Relaxed structures from a DFT study of Cr on Sc's site in Sc2O3 (Ia-3)

They can include metastable forms and reference structures, such as a clean host or a free molecule. Learned potentials proposed many of the starting structures, and made any amorphous part.

A periodic cell (CrO48Sc31, charge +2, net moment 1 μB), relaxed in DD-RSH-CAM:
80
Lattice="0 0 -9.8336 0 9.8336 0 9.8336 0 0" pbc="T T T"
Sc 7.374 2.084 -9.796
Sc 2.468 2.826 -9.784
O 8.572 8.622 -9.064
O 3.559 1.311 -8.898
O 6.319 3.617 -8.892
O 1.363 6.298 -8.897
O 9.045 1.262 -8.612
O 5.855 6.321 -8.556
O 1.151 9.162 -8.641
O 6.247 0.941 -8.45
O 0.938 3.582 -8.533
O 8.531 5.916 -8.459
O 3.874 8.465 -8.544
O 3.617 3.985 -8.449
Sc 9.806 7.363 -7.756
Sc 4.933 2.481 -7.724
Sc 2.83 0.071 -7.353
Sc 2.105 4.948 -7.364
Sc 7.021 4.936 -7.369
Sc 7.75 9.83 -7.378
Sc 0.04 2.473 -7.025
Sc 4.891 7.377 -7.034
O 1.303 0.937 -6.278
O 8.547 3.974 -6.315
O 3.609 5.875 -6.293
O 8.89 8.458 -6.265
O 6.21 8.893 -6.321
O 3.972 1.394 -6.216
O 5.863 3.545 -6.219
O 0.931 6.325 -6.225
O 8.459 1.297 -5.917
O 1.386 3.625 -5.863
O 6.284 6.222 -5.871
O 3.514 8.562 -5.866
Sc 4.915 0.003 -4.919
Sc 9.828 0.003 -4.92
Sc 2.467 2.119 -4.896
Sc 7.371 2.805 -4.935
Sc 4.913 4.92 -4.92
Sc 9.83 4.919 -4.921
Sc 2.455 7.034 -4.905
Sc 7.358 7.723 -4.945
O 6.312 1.28 -3.971
O 3.542 3.618 -3.967
O 8.439 6.215 -3.977
O 1.37 8.541 -3.92
O 0.936 1.382 -3.572
O 8.895 3.514 -3.614
O 3.962 6.294 -3.62
O 5.855 8.446 -3.624
O 8.523 8.903 -3.56
O 3.616 0.948 -3.518
O 6.216 3.966 -3.546
O 1.278 5.865 -3.524
Sc 4.936 2.464 -2.803
Sc 9.781 7.364 -2.821
Sc 2.082 0.008 -2.474
Sc 2.804 4.902 -2.472
Sc 7.718 4.893 -2.474
Sc 6.997 9.772 -2.479
Sc 0.008 2.475 -2.084
Sc 4.894 7.36 -2.118
O 1.294 3.917 -1.38
O 6.208 5.859 -1.393
O 3.574 8.897 -1.39
O 5.945 1.375 -1.293
O 3.97 3.522 -1.282
O 8.89 6.264 -1.309
O 8.665 0.687 -1.197
O 0.776 8.588 -1.225
O 8.46 3.548 -0.943
O 3.507 6.223 -0.946
O 6.262 8.529 -0.942
O 1.247 1.209 -0.767
Sc 7.36 7.02 -0.051
Cr 0.011 0.003 -0.009
Sc 4.913 0.005 -0.004
Sc 4.917 4.92 -0.004
Sc 9.828 4.92 -0.004
Sc 2.461 7.75 -0.043

A periodic cell (CrO48Sc31, charge +1, net moment 2 μB), relaxed in DD-RSH-CAM:
80
Lattice="0 0 -9.8336 0 9.8336 0 9.8336 0 0" pbc="T T T"
Sc 7.386 2.076 -9.815
Sc 2.459 2.812 -9.794
O 8.571 8.626 -9.053
O 3.557 1.305 -8.897
O 6.314 3.618 -8.894
O 1.378 6.253 -8.897
O 9.006 1.295 -8.593
O 5.863 6.316 -8.555
O 1.22 9.04 -8.577
O 6.241 0.939 -8.453
O 0.939 3.565 -8.53
O 8.539 5.917 -8.46
O 3.923 8.46 -8.544
O 3.619 3.975 -8.448
Sc 0.012 7.39 -7.763
Sc 4.934 2.47 -7.722
Sc 2.811 0.037 -7.377
Sc 7.757 0.003 -7.388
Sc 2.109 4.937 -7.365
Sc 7.026 4.93 -7.379
Sc 0.027 2.459 -7.026
Sc 4.903 7.379 -7.034
O 1.302 0.94 -6.276
O 8.547 3.973 -6.314
O 3.619 5.867 -6.296
O 8.892 8.457 -6.261
O 6.217 8.893 -6.319
O 3.972 1.388 -6.216
O 5.866 3.541 -6.215
O 0.937 6.32 -6.223
O 8.456 1.293 -5.899
O 1.388 3.624 -5.859
O 6.292 6.214 -5.871
O 3.52 8.55 -5.867
Sc -0.001 0 -4.919
Sc 4.917 0.001 -4.919
Sc 2.467 2.11 -4.899
Sc 7.374 2.804 -4.929
Sc 0 4.916 -4.919
Sc 4.915 4.916 -4.92
Sc 2.457 7.027 -4.911
Sc 7.364 7.723 -4.939
O 6.313 1.282 -3.97
O 3.54 3.619 -3.967
O 8.444 6.209 -3.98
O 1.376 8.538 -3.941
O 0.939 1.377 -3.576
O 8.893 3.512 -3.615
O 3.966 6.292 -3.623
O 5.858 8.444 -3.624
O 8.53 8.893 -3.563
O 3.614 0.939 -3.521
O 6.213 3.966 -3.542
O 1.284 5.861 -3.523
Sc 4.928 2.453 -2.807
Sc 9.803 7.375 -2.81
Sc 2.804 4.901 -2.461
Sc 7.723 4.898 -2.472
Sc 2.072 9.829 -2.454
Sc 7.021 9.795 -2.46
Sc 9.819 2.445 -2.077
Sc 4.898 7.364 -2.115
O 1.292 3.914 -1.377
O 6.211 5.857 -1.391
O 3.588 8.894 -1.387
O 8.61 0.795 -1.263
O 5.907 1.375 -1.296
O 3.969 3.518 -1.284
O 8.892 6.27 -1.307
O 0.83 8.537 -1.247
O 8.451 3.579 -0.942
O 3.515 6.214 -0.947
O 6.275 8.528 -0.942
O 1.257 1.205 -0.779
Cr 0 0.003 -0.003
Sc 4.916 -0.001 -0.004
Sc 4.915 4.918 -0.002
Sc 9.831 4.916 -0.003
Sc 7.374 7.023 -0.044
Sc 2.445 7.754 -0.023

A periodic cell (CrO48Sc31, net moment 3 μB), relaxed in DD-RSH-CAM:
80
Lattice="0 0 -9.8336 0 9.8336 0 9.8336 0 0" pbc="T T T"
Sc 7.397 2.078 -9.828
Sc 2.447 2.803 -9.823
O 8.5 8.568 -8.955
O 3.547 1.299 -8.896
O 6.308 3.619 -8.893
O 1.379 6.229 -8.896
O 8.952 1.331 -8.57
O 6.227 0.939 -8.456
O 0.939 3.548 -8.537
O 3.621 3.974 -8.45
O 8.537 5.878 -8.457
O 5.86 6.309 -8.546
O 3.954 8.455 -8.541
O 1.264 8.952 -8.505
Sc 0.004 7.397 -7.758
Sc 4.925 2.463 -7.729
Sc 2.801 0.013 -7.387
Sc 2.105 4.925 -7.373
Sc 7.023 4.923 -7.38
Sc 7.754 9.826 -7.4
Sc 0.011 2.45 -7.033
Sc 4.909 7.376 -7.027
O 1.297 0.941 -6.288
O 8.542 3.972 -6.31
O 3.62 5.861 -6.3
O 6.212 8.889 -6.312
O 3.973 1.386 -6.214
O 5.861 3.536 -6.214
O 0.942 6.309 -6.217
O 8.893 8.454 -6.231
O 8.455 1.293 -5.88
O 1.385 3.622 -5.861
O 6.296 6.212 -5.864
O 3.524 8.544 -5.864
Sc -0.001 -0.001 -4.918
Sc 4.916 0.001 -4.92
Sc 2.462 2.106 -4.909
Sc 7.376 2.807 -4.926
Sc -0.001 4.916 -4.919
Sc 4.916 4.917 -4.92
Sc 2.455 7.024 -4.914
Sc 7.369 7.728 -4.928
O 6.308 1.289 -3.974
O 3.537 3.621 -3.974
O 8.446 6.211 -3.979
O 1.379 8.538 -3.958
O 0.938 1.381 -3.607
O 8.888 3.523 -3.622
O 3.97 6.296 -3.623
O 5.856 8.448 -3.625
O 8.533 8.893 -3.55
O 3.619 0.944 -3.527
O 6.211 3.972 -3.539
O 1.289 5.862 -3.527
Sc 4.923 2.455 -2.811
Sc 9.819 7.384 -2.806
Sc 2.806 4.908 -2.459
Sc 7.728 4.908 -2.466
Sc 7.03 9.82 -2.451
Sc 2.075 0.008 -2.439
Sc 9.826 2.436 -2.081
Sc 4.908 7.37 -2.108
O 1.293 3.955 -1.38
O 6.21 5.857 -1.389
O 3.602 8.893 -1.384
O 8.567 0.881 -1.335
O 5.877 1.378 -1.296
O 3.971 3.525 -1.292
O 8.893 6.285 -1.302
O 0.882 8.501 -1.269
O 1.329 1.264 -0.882
O 8.452 3.604 -0.943
O 3.523 6.213 -0.947
O 6.284 8.534 -0.942
Cr 9.832 -0.001 -0.003
Sc 4.916 4.917 -0.002
Sc 9.831 4.916 -0.002
Sc 7.384 7.029 -0.017
Sc 2.435 7.754 -0.01
Sc 4.915 9.832 -0.003

A periodic cell (CrO48Sc31, charge -1, net moment 4 μB), relaxed in DD-RSH-CAM:
80
Lattice="0 0 -9.8336 0 9.8336 0 9.8336 0 0" pbc="T T T"
Sc 7.372 7.022 -9.812
Sc 2.433 7.741 -9.818
O 3.528 1.29 -8.892
O 6.299 3.615 -8.896
O 1.376 6.195 -8.896
O 8.354 8.455 -8.782
O 8.879 1.362 -8.552
O 6.211 0.941 -8.46
O 0.944 3.522 -8.548
O 8.535 5.814 -8.457
O 5.847 6.284 -8.533
O 3.994 8.453 -8.54
O 3.627 3.977 -8.45
O 1.326 8.809 -8.373
Sc 4.915 2.45 -7.741
Sc 9.819 7.376 -7.723
Sc 2.099 4.911 -7.384
Sc 7.019 4.907 -7.383
Sc 2.803 9.815 -7.382
Sc 7.726 9.812 -7.392
Sc 9.828 2.439 -7.044
Sc 4.921 7.377 -7.022
O 1.293 0.942 -6.311
O 8.535 3.967 -6.304
O 3.62 5.858 -6.3
O 6.206 8.886 -6.29
O 3.977 1.382 -6.216
O 5.857 3.529 -6.214
O 0.941 6.286 -6.208
O 8.896 8.447 -6.183
O 8.453 1.296 -5.863
O 1.38 3.618 -5.868
O 6.3 6.208 -5.856
O 3.536 8.532 -5.854
Sc 4.915 -0.001 -4.919
Sc 9.832 0 -4.92
Sc 2.454 2.101 -4.929
Sc 7.382 2.81 -4.918
Sc 4.915 4.916 -4.919
Sc 9.832 4.917 -4.92
Sc 2.449 7.023 -4.919
Sc 7.377 7.732 -4.911
O 6.294 1.3 -3.984
O 3.529 3.625 -3.982
O 8.451 6.215 -3.97
O 1.376 8.538 -3.976
O 0.935 1.385 -3.656
O 8.89 3.547 -3.63
O 3.975 6.304 -3.625
O 5.855 8.451 -3.623
O 3.625 0.947 -3.548
O 6.212 3.976 -3.538
O 1.296 5.864 -3.536
O 8.539 8.889 -3.527
Sc 4.91 2.457 -2.818
Sc 0.005 7.393 -2.793
Sc 7.029 0.018 -2.457
Sc 2.813 4.928 -2.455
Sc 7.731 4.921 -2.455
Sc 2.105 0.019 -2.446
Sc 0.013 2.456 -2.115
Sc 4.915 7.382 -2.099
O 8.505 1.025 -1.466
O 1.297 4.018 -1.383
O 6.205 5.857 -1.388
O 3.621 8.893 -1.377
O 5.836 1.38 -1.3
O 3.983 3.548 -1.306
O 8.886 6.311 -1.29
O 0.951 8.472 -1.286
O 1.478 1.379 -1.057
O 8.456 3.638 -0.942
O 3.532 6.218 -0.942
O 6.303 8.542 -0.947
Sc 4.916 0 -0.002
Cr 9.832 0 -0.002
Sc 7.397 2.092 -0.022
Sc 2.459 2.812 -0.025
Sc 0 4.917 -0.003
Sc 4.915 4.916 -0.003

A periodic cell (CrO48Sc31, charge +3), relaxed in HSE06:
80
Lattice="0 0 -9.8336 0 9.8336 0 9.8336 0 0" pbc="T T T"
Sc 4.903 0.003 -9.829
Sc 7.363 2.09 -9.829
Sc 2.534 2.888 -9.76
O 8.414 8.678 -9.172
O 3.529 1.306 -8.906
O 6.331 3.623 -8.893
O 1.393 6.233 -8.879
O 9.086 1.245 -8.651
O 5.85 6.314 -8.558
O 1.045 9.025 -8.594
O 0.948 3.546 -8.532
O 3.855 8.458 -8.542
O 6.25 0.944 -8.448
O 3.639 3.988 -8.431
O 8.55 5.948 -8.447
Sc 4.949 2.468 -7.718
Sc 0.045 7.292 -7.673
Sc 7.023 4.931 -7.363
Sc 7.716 0.016 -7.338
Sc 2.807 0.051 -7.338
Sc 2.127 4.922 -7.346
Sc 0.05 2.474 -7.011
Sc 4.886 7.37 -7.035
O 1.297 0.933 -6.267
O 8.558 3.979 -6.326
O 3.621 5.862 -6.289
O 8.879 8.449 -6.296
O 6.205 8.895 -6.32
O 3.97 1.385 -6.222
O 5.863 3.535 -6.216
O 0.947 6.307 -6.2
O 8.45 1.295 -5.92
O 1.393 3.616 -5.85
O 6.287 6.216 -5.87
O 3.511 8.552 -5.857
Sc 2.478 2.112 -4.891
Sc 7.358 2.806 -4.944
Sc 0 4.911 -4.909
Sc 4.92 4.914 -4.913
Sc 2.479 7.013 -4.895
Sc 7.352 7.713 -4.938
Sc 4.924 9.831 -4.919
Sc 9.825 9.831 -4.924
O 6.329 1.276 -3.973
O 3.543 3.613 -3.965
O 8.44 6.208 -3.983
O 1.383 8.526 -3.944
O 8.891 3.513 -3.633
O 3.972 6.297 -3.613
O 5.861 8.442 -3.607
O 8.533 8.898 -3.574
O 3.63 0.93 -3.524
O 0.948 1.362 -3.541
O 6.218 3.96 -3.542
O 1.279 5.857 -3.504
Sc 4.941 2.457 -2.805
Sc 9.776 7.361 -2.82
Sc 2.808 4.895 -2.468
Sc 7.712 4.905 -2.483
Sc 2.125 9.781 -2.549
Sc 7.026 9.787 -2.477
Sc 9.79 2.517 -2.144
Sc 4.895 7.356 -2.113
O 1.297 3.881 -1.382
O 6.199 5.85 -1.407
O 3.583 8.889 -1.387
O 8.653 0.81 -1.273
O 5.921 1.369 -1.291
O 3.991 3.523 -1.274
O 8.908 6.263 -1.304
O 0.779 8.614 -1.233
O 8.444 3.585 -0.95
O 3.498 6.213 -0.943
O 6.315 8.536 -0.893
O 1.277 1.206 -0.679
Cr 0.128 0.167 -0.084
Sc 7.34 6.947 -0.06
Sc 0.006 4.904 -0.006
Sc 4.925 4.922 -0.002
Sc 2.439 7.729 -0.02

A periodic cell (CrO48Sc31, charge +3), relaxed in DD-RSH-CAM with forces of up to 0.21 eV/Å left:
80
Lattice="0 0 -9.8336 0 9.8336 0 9.8336 0 0" pbc="T T T"
Cr 0.012 0.026 -9.818
Sc 2.493 2.844 -9.765
O 8.63 8.662 -9.144
O 3.569 1.313 -8.899
O 6.319 3.613 -8.904
O 1.372 6.283 -8.894
O 9.158 1.2 -8.671
O 5.861 6.319 -8.561
O 1.163 9.153 -8.635
O 6.285 0.944 -8.465
O 0.936 3.568 -8.523
O 8.535 5.937 -8.463
O 3.884 8.461 -8.542
O 3.622 3.981 -8.443
Sc 4.947 2.483 -7.714
Sc 9.831 7.344 -7.743
Sc 2.119 4.95 -7.353
Sc 7.028 4.935 -7.373
Sc 7.729 9.819 -7.35
Sc 2.84 0.069 -7.345
Sc 0.07 2.495 -6.99
Sc 4.894 7.369 -7.034
O 1.31 0.938 -6.265
O 8.557 3.975 -6.314
O 3.614 5.874 -6.291
O 8.887 8.456 -6.286
O 6.219 8.897 -6.327
O 3.978 1.393 -6.214
O 5.873 3.546 -6.22
O 0.931 6.322 -6.224
O 8.46 1.294 -5.952
O 1.392 3.623 -5.854
O 6.286 6.216 -5.878
O 3.517 8.558 -5.863
Sc 2.482 2.12 -4.886
Sc 7.367 2.801 -4.94
Sc 4.915 4.918 -4.92
Sc 9.832 4.923 -4.915
Sc 2.461 7.027 -4.902
Sc 7.351 7.71 -4.946
Sc 4.917 9.832 -4.919
Sc 9.83 9.83 -4.921
O 6.316 1.274 -3.975
O 3.546 3.615 -3.961
O 8.439 6.212 -3.978
O 1.371 8.536 -3.901
O 8.897 3.511 -3.616
O 6.215 3.957 -3.55
O 3.957 6.286 -3.619
O 5.855 8.44 -3.626
O 8.522 8.897 -3.575
O 3.612 0.931 -3.516
O 0.942 1.37 -3.55
O 1.274 5.863 -3.516
Sc 4.934 2.462 -2.807
Sc 9.765 7.353 -2.829
Sc 2.801 4.896 -2.467
Sc 7.708 4.89 -2.485
Sc 2.093 9.826 -2.494
Sc 7 9.762 -2.488
Sc 9.822 2.488 -2.108
Sc 4.889 7.351 -2.125
O 1.293 3.884 -1.375
O 6.21 5.857 -1.395
O 3.552 8.889 -1.381
O 5.939 1.372 -1.299
O 3.975 3.52 -1.277
O 8.895 6.257 -1.312
O 8.665 0.682 -1.203
O 0.7 8.626 -1.177
O 8.457 3.547 -0.948
O 3.508 6.221 -0.94
O 6.259 8.524 -0.94
O 1.198 1.163 -0.675
Sc 7.351 7.003 -0.071
Sc 7.337 2.099 -0.005
Sc 4.917 4.922 -0.003
Sc 9.83 4.915 -0.002
Sc 2.478 7.735 -0.018
Sc 4.912 9.829 -0.004

A periodic cell (CrO48Sc31, charge +2, atomic moments summing to 0.9 μB), relaxed in r2SCAN:
80
Lattice="0 0 -9.8336 0 9.8336 0 9.8336 0 0" pbc="T T T"
Cr 9.828 0.01 -9.828
Sc 7.363 2.088 -9.82
Sc 2.473 2.818 -9.775
Sc 4.912 4.916 -9.829
Sc 9.828 4.913 -9.83
Sc 4.916 9.828 -9.829
O 8.597 8.654 -9.119
O 3.541 1.291 -8.901
O 6.324 3.623 -8.89
O 1.391 6.235 -8.898
O 9.066 1.268 -8.628
O 5.86 6.323 -8.558
O 0.926 3.541 -8.532
O 3.923 8.445 -8.546
O 1.222 9.035 -8.548
O 6.25 0.932 -8.441
O 3.621 3.972 -8.433
O 8.548 5.929 -8.446
Sc 4.935 2.466 -7.712
Sc 0.036 7.375 -7.744
Sc 2.803 0.032 -7.364
Sc 2.114 4.934 -7.356
Sc 7.035 4.935 -7.372
Sc 7.743 9.827 -7.368
Sc 0.042 2.463 -7.012
Sc 4.899 7.372 -7.032
O 1.294 0.931 -6.268
O 8.556 3.97 -6.319
O 3.622 5.861 -6.299
O 8.896 8.446 -6.269
O 6.213 8.897 -6.329
O 3.972 1.394 -6.202
O 5.863 3.532 -6.208
O 0.934 6.328 -6.211
O 8.44 1.283 -5.914
O 6.298 6.208 -5.864
O 3.507 8.554 -5.859
O 1.393 3.623 -5.849
Sc 2.467 2.107 -4.886
Sc 7.364 2.796 -4.93
Sc 4.913 4.914 -4.913
Sc 9.831 4.917 -4.914
Sc 2.462 7.027 -4.9
Sc 7.362 7.716 -4.938
Sc 4.913 9.829 -4.914
Sc 9.83 9.827 -4.915
O 6.32 1.272 -3.969
O 3.53 3.617 -3.963
O 8.433 6.202 -3.975
O 1.389 8.543 -3.922
O 0.93 1.375 -3.553
O 8.895 3.497 -3.617
O 3.965 6.296 -3.621
O 5.856 8.432 -3.623
O 8.533 8.897 -3.554
O 3.615 0.927 -3.499
O 6.206 3.963 -3.53
O 1.273 5.855 -3.505
Sc 4.926 2.454 -2.796
Sc 9.792 7.366 -2.811
Sc 2.796 4.894 -2.457
Sc 7.712 4.895 -2.471
Sc 2.082 9.82 -2.461
Sc 7.019 9.789 -2.466
Sc 9.793 2.457 -2.087
Sc 4.89 7.36 -2.114
O 1.282 3.89 -1.383
O 6.205 5.854 -1.393
O 3.581 8.896 -1.383
O 8.613 0.778 -1.265
O 5.908 1.385 -1.284
O 3.969 3.505 -1.268
O 8.899 6.282 -1.298
O 0.771 8.551 -1.206
O 8.434 3.585 -0.933
O 3.502 6.205 -0.938
O 6.289 8.533 -0.925
O 1.236 1.163 -0.699
Sc 7.361 7.007 -0.048
Sc 2.452 7.744 -0.009
